Relaxed structures: YHf3N4

One point defect at a time was put into YHf3N4: Hf vacancy (site 1 of 2); Hf vacancy (site 2 of 2). The perfect cell has 48 atoms. Its lattice was held, and the atoms relaxed.

YHf3N4 (P63/mmc), relaxed in r2SCAN (VASP):
{"group": "P6_3/mmc", "cell": {"a": 3.235, "c": 21.439}, "sites": [["Hf", "2a", 0, 0, 0], ["Hf", "4f", "1/3", "2/3", 0.6214], ["N", "4e", 0, 0, 0.1768], ["N", "4f", "1/3", "2/3", 0.0603], ["Y", "2c", "1/3", "2/3", 0.25]]}

YHf3N4 (P63/mmc), relaxed in PBEsol (VASP):
{"group": "P6_3/mmc", "cell": {"a": 3.216, "c": 21.305}, "sites": [["Hf", "2a", 0, 0, 0], ["Hf", "4f", "1/3", "2/3", 0.1214], ["N", "4e", 0, 0, 0.1778], ["N", "4f", "1/3", "2/3", 0.5604], ["Y", "2d", "1/3", "2/3", 0.75]]}

A neutral Hf vacancy (site 1 of 2) in YHf3N4 (P63/mmc), 48-atom cell, relaxed in r2SCAN (VASP):
{"group": "P-31m", "cell": {"a": 5.603, "c": 21.439}, "sites": [["Hf", "1b", 0, 0, 0.5], ["Hf", "2c", "1/3", "2/3", 0], ["Hf", "2d", "1/3", "2/3", 0.5], ["Hf", "6k", 0, 0.3271, 0.8799], ["Hf", "6k", 0, 0.3332, 0.6219], ["N", "2e", 0, 0, 0.1765], ["N", "2e", 0, 0, 0.3231], ["N", "4h", "1/3", "2/3", 0.1759], ["N", "4h", "1/3", "2/3", 0.323], ["N", "6k", 0, 0.3338, 0.4397], ["N", "6k", 0, 0.3531, 0.0616], ["Y", "6k", 0, 0.3344, 0.2495]]}

A neutral Hf vacancy (site 1 of 2) in YHf3N4 (P63/mmc), 48-atom cell, relaxed in PBEsol (VASP):
{"group": "P-31m", "cell": {"a": 5.57, "c": 21.305}, "sites": [["Hf", "1b", 0, 0, 0.5], ["Hf", "2c", "1/3", "2/3", 0], ["Hf", "2d", "1/3", "2/3", 0.5], ["Hf", "6k", 0, 0.3268, 0.88], ["Hf", "6k", 0, 0.3332, 0.6218], ["N", "2e", 0, 0, 0.1776], ["N", "2e", 0, 0, 0.3221], ["N", "4h", "1/3", "2/3", 0.1768], ["N", "4h", "1/3", "2/3", 0.322], ["N", "6k", 0, 0.3337, 0.4396], ["N", "6k", 0, 0.3501, 0.0616], ["Y", "6k", 0, 0.3344, 0.2495]]}

A neutral Hf vacancy (site 2 of 2) in YHf3N4 (P63/mmc), 48-atom cell, relaxed in r2SCAN (VASP):
{"group": "P31m", "cell": {"a": 5.603, "c": 21.439}, "sites": [["Hf", "1a", 0, 0, 0.8787], ["Hf", "2b", "1/3", "2/3", 0.6246], ["Hf", "2b", "1/3", "2/3", 0.8776], ["Hf", "3c", 0, 0.3328, 0.3782], ["Hf", "3c", 0, 0.3339, 0.1211], ["Hf", "3c", 0, 0.6656, 0.9996], ["Hf", "3c", 0, 0.6752, 0.5021], ["N", "1a", 0, 0, 0.0597], ["N", "1a", 0, 0, 0.4401], ["N", "2b", "1/3", "2/3", 0.0601], ["N", "2b", "1/3", "2/3", 0.4409], ["N", "3c", 0, 0.333, 0.9395], ["N", "3c", 0, 0.3511, 0.556], ["N", "3c", 0, 0.633, 0.6799], ["N", "3c", 0, 0.6637, 0.8224], ["N", "3c", 0, 0.6666, 0.1769], ["N", "3c", 0, 0.6667, 0.3234], ["Y", "1a", 0, 0, 0.2496], ["Y", "2b", "1/3", "2/3", 0.2501], ["Y", "3c", 0, 0.3231, 0.7486]]}

A neutral Hf vacancy (site 2 of 2) in YHf3N4 (P63/mmc), 48-atom cell, relaxed in PBEsol (VASP):
{"group": "P31m", "cell": {"a": 5.57, "c": 21.305}, "sites": [["Hf", "1a", 0, 0, 0.8785], ["Hf", "2b", "1/3", "2/3", 0.6243], ["Hf", "2b", "1/3", "2/3", 0.8776], ["Hf", "3c", 0, 0.3327, 0.3785], ["Hf", "3c", 0, 0.3337, 0.1211], ["Hf", "3c", 0, 0.6659, 0.9997], ["Hf", "3c", 0, 0.6753, 0.502], ["N", "1a", 0, 0, 0.0599], ["N", "1a", 0, 0, 0.4398], ["N", "2b", "1/3", "2/3", 0.0602], ["N", "2b", "1/3", "2/3", 0.4409], ["N", "3c", 0, 0.333, 0.9395], ["N", "3c", 0, 0.3494, 0.5567], ["N", "3c", 0, 0.6358, 0.6803], ["N", "3c", 0, 0.6642, 0.8218], ["N", "3c", 0, 0.6666, 0.1778], ["N", "3c", 0, 0.6668, 0.3225], ["Y", "1a", 0, 0, 0.2496], ["Y", "2b", "1/3", "2/3", 0.2501], ["Y", "3c", 0, 0.3239, 0.7484]]}
